Tetragonal LiAg2SbS4 from first principles

The starting structure is a calculated one from the Alexandria database (agm004786707).

We optimised the atoms and lattice with plane-wave HSE06 in our DFT code, keeping the symmetry. For comparison we relaxed it with r2SCAN (our DFT code) and the machine-learned potential PET-OMat-S.

Computing times, on virtual CPUs of a shared AMD EPYC server
Method | k-points | One run
HSE06 (our DFT code) | 3×3×3 | 64 s on 1 CPU
r2SCAN (our DFT code) | 6×6×6 | 74 s on 1 CPU
mBJ (VASP) | 6×6×6 | not given
DD-r2SCANH (our DFT code) | 4×4×4 | 1.7 min on 2 CPUs
PET-OMat-S | n/a | under 1 s on 1 CPU
One run is the wall time to compute the 8-atom cell from scratch, at fixed geometry with those k-points, plus any analysis of its bands, orbitals and charges, which differs between methods. One run of DD-r2SCANH (our DFT code) leaves out the run for its permittivity. Semilocal runs correct the energies, forces and stresses of HSE06 (our DFT code) for a coarse k-mesh, and a single run's time leaves them out.

Spin-orbit coupling is left out of the properties listed below, though the crystal holds Sb. The formation energy's elemental references include the S8 molecule. The HSE06 k-mesh is coarse, which can put its gap about 0.05 eV off.

The crystal is tetragonal (I-4). Its primitive cell in POSCAR format:
LiAg2SbS4
1.0
0 5.611 -4.0985
0 5.611 4.0985
4.0985 -5.611 0
Li S Ag Sb
1 4 2 1
Direct
0 0 0
0.6506 0.1322 0.0361
0.8678 0.9039 0.5185
0.0961 0.6146 0.9639
0.3854 0.3494 0.4815
0.5 0.5 0
0.25 0.75 0.5
0.75 0.25 0.5

Li has 4 S at 2.44 Å; Ag has 4 S at 2.56 to 2.60 Å; Sb has 4 S at 2.35 Å.

Property | Method and value
Band gap (eV) | HSE06 gives 1.98, r2SCAN gives 1.16
Formation energy (eV/atom) | HSE06 gives −0.455, r2SCAN gives −0.472, PET-OMat-S gives −0.369
Volume per atom (Å³) | HSE06 gives 23.56, r2SCAN gives 23.29, PET-OMat-S gives 23.83
Bulk modulus (GPa) | PET-OMat-S gives 39
Harmonic-mean electron mass (m_e) | r2SCAN gives 0.252
Harmonic-mean hole mass (m_e) | r2SCAN gives 0.68

In HSE06 the gap is direct. mBJ in the program VASP disagrees on the harmonic-mean hole mass, giving 1.52 m_e. SOGGA11 in the program VASP disagrees on the harmonic-mean electron mass, giving 0.469 m_e.

At 0 K, HSE06 finds no imaginary vibration at the zone centre.